Relaxed structures: AgCuSn

Films of AgCuSn with (100) faces were cut to different thicknesses. Each has the bulk's composition, and bare surfaces. Indices refer to the conventional cell of the ordered crystal (I4/mmm). On the tetragonal axes of the simpler crystal in which Ag and Sn aren't told apart, (100) is of the type {110}. The in-plane lattice was held at the bulk's, and all atoms relaxed.

The (100) surface of AgCuSn (I4/mmm), 6.2 Å film, relaxed in PBEsol (GPAW):
18
Lattice="12.5981 0 0 0 4.1208 0 0 0 17.1233" pbc="T T F"
Cu 0 0 6.522
Sn 1.788 2.06 6.494
Sn 10.81 2.06 6.494
Ag 4.614 2.06 6.565
Ag 7.984 2.06 6.565
Cu 6.299 0 6.91
Ag 1.62 0 8.562
Sn 4.281 0 8.562
Sn 8.317 0 8.562
Ag 10.978 0 8.562
Cu 0 2.06 8.562
Cu 6.299 2.06 8.562
Cu 6.299 0 10.213
Cu 0 0 10.601
Sn 1.788 2.06 10.629
Ag 4.614 2.06 10.558
Ag 7.984 2.06 10.558
Sn 10.81 2.06 10.629
